Crystal record: VW2Pd12 (I4/m)

This crystal was derived from VPt4 (I4/m) by replacing Pt by Pd, then replacing 66.7% of the V by W in an ordered pattern.

Structure relaxed by r2SCAN in the program VASP. Relaxed separately: PBEsol (VASP), the machine-learned potential PET-OMat-S and BEEF-vdW (VASP).

Computing times, on virtual CPUs of a shared Intel Xeon server
Method | k-points | One run
r2SCAN (VASP) | 6×6×6 | 3.2 min on 6 CPUs
PBEsol (VASP) | 6×6×6 | 2.7 min on 4 CPUs
BEEF-vdW (VASP) | 6×6×6 | 2.8 min on 4 CPUs
PET-OMat-S | n/a | under 1 s on 1 CPU
One run is the wall time to compute the 15-atom cell from scratch, at fixed geometry with those k-points, plus any analysis of its bands, orbitals and charges, which differs between methods.

BEEF-vdW is a GGA with nonlocal correlation for dispersion forces, fitted with surface chemistry in mind. The density of states is a broadened average over interpolated bands, and can be 20% or more from the value at the Fermi level itself.

Property | Method and value
Formation energy (eV/atom) | r2SCAN gives −0.123, PBEsol gives −0.163, PET-OMat-S gives −0.160, BEEF-vdW gives −0.091
Volume per atom (Å³) | r2SCAN gives 14.75, PBEsol gives 14.39, PET-OMat-S gives 15.02, BEEF-vdW gives 15.32
Bulk modulus (GPa) | PET-OMat-S gives 190
Density of states within 0.4 eV of E_F (states/eV per atom) | r2SCAN gives 0.74, PBEsol gives 0.80, BEEF-vdW gives 0.84

It has no band gap in r2SCAN.

At 0 K, PET-OMat-S finds no imaginary vibration in a supercell of 60 atoms.

data_VW2Pd12
_symmetry_space_group_name_H-M 'I4/m'
_symmetry_Int_Tables_number 87
_cell_length_a 6.219
_cell_length_b 6.219
_cell_length_c 11.437
_cell_angle_alpha 90
_cell_angle_beta 90
_cell_angle_gamma 90
loop_
_atom_site_label
_atom_site_fract_x
_atom_site_fract_y
_atom_site_fract_z
W1 0 0 0.3329
V1 0 0 0
Pd1 0.1013 0.2936 0.1663
Pd2 0.3994 0.2057 0